Relaxed structures: Ga3AlP2As2

In Ga3AlP2As2, every Ga atom was replaced by B or In. Each began in the structure of Ga3AlP2As2, and the atoms and the lattice relaxed within its symmetry.

B3AlP2As2 (R3m), relaxed in PBE (VASP):
{"group": "R3m", "cell": {"a": 3.416, "c": 35.064}, "sites": [["Al", "3a", 0, 0, 0.2523], ["As", "3a", 0, 0, 0.3231], ["As", "3a", 0, 0, 0.5504], ["B", "3a", 0, 0, 0.0101], ["B", "3a", 0, 0, 0.4906], ["B", "3a", 0, 0, 0.7506], ["P", "3a", 0, 0, 0.066], ["P", "3a", 0, 0, 0.8069]]}

In3AlP2As2 (R3m), relaxed in PBE (VASP):
{"group": "R3m", "cell": {"a": 4.212, "c": 41.294}, "sites": [["Al", "3a", 0, 0, 0.7501], ["As", "3a", 0, 0, 0.4349], ["As", "3a", 0, 0, 0.6903], ["In", "3a", 0, 0, 0.25], ["In", "3a", 0, 0, 0.4999], ["In", "3a", 0, 0, 0.9998], ["P", "3a", 0, 0, 0.1875], ["P", "3a", 0, 0, 0.9375]]}

In3AlP2As2 (R3m), held on the lattice of Ga3AlP2As2, relaxed in PBE (VASP):
{"group": "R3m", "cell": {"a": 3.977, "c": 38.979}, "sites": [["Al", "3a", 0, 0, 0.2489], ["As", "3a", 0, 0, 0.3089], ["As", "3a", 0, 0, 0.5655], ["In", "3a", 0, 0, 0.0004], ["In", "3a", 0, 0, 0.5006], ["In", "3a", 0, 0, 0.7503], ["P", "3a", 0, 0, 0.0626], ["P", "3a", 0, 0, 0.8128]]}
